Computed properties of Ga2AsBi (I-42d)

The starting structure is a calculated one from the Alexandria database (agm002830900).

How was it computed?
r2SCAN: meta-GGA DFT (our DFT code), gave the structure
PBEsol: plane-wave DFT (our DFT code), relaxed for itself
PET-OMat-S: machine-learned potential, relaxed for itself
MS0: meta-GGA DFT (VASP), relaxed for itself

Computing times, on virtual CPUs of a shared AMD EPYC server
Method | k-points | One run
r2SCAN (our DFT code) | 5×5×5 | 66 s on 1 CPU
r2SCAN (VASP) | 5×5×5 | not given
PBEsol (our DFT code) | 5×5×5 | 38 s on 1 CPU
MS0 (VASP) | 5×5×5 | not given
r2SCAN+SOC (our DFT code) | 5×5×5 | 78 s on 2 CPUs
HSE06 (our DFT code) | 2×2×2 | 33 s on 1 CPU
HSE06 (VASP) | 2×2×2 | not given
PET-OMat-S | n/a | under 1 s on 1 CPU
One run is the wall time to compute the 8-atom cell from scratch, at fixed geometry with those k-points, plus any analysis of its bands, orbitals and charges, which differs between methods. Semilocal runs correct the energies, forces and stresses of HSE06 (our DFT code) and HSE06 (VASP) for a coarse k-mesh, and a single run's time leaves them out.

MS0 is the first meta-GGA “made simple”.

What does the calculation predict?
Property | Method and value
Formation energy (eV/atom) | r2SCAN gives −0.208, PBEsol gives −0.104, PET-OMat-S gives −0.117, MS0 gives −0.138
Bulk modulus (GPa) | PBEsol gives 53, PET-OMat-S gives 44
Shear modulus (GPa) | PBEsol gives 29, PET-OMat-S gives 28

What is known of its stability?
At 0 K, PBEsol finds no imaginary vibration at the zone centre.

Where are the atoms?
data_Ga2AsBi
_symmetry_space_group_name_H-M 'I-42d'
_symmetry_Int_Tables_number 122
_cell_length_a 6.019
_cell_length_b 6.019
_cell_length_c 11.921
_cell_angle_alpha 90
_cell_angle_beta 90
_cell_angle_gamma 90
loop_
_atom_site_label
_atom_site_fract_x
_atom_site_fract_y
_atom_site_fract_z
Ga1 0.25 0.215 0.375
As1 0 0 0.5
Bi1 0 0 0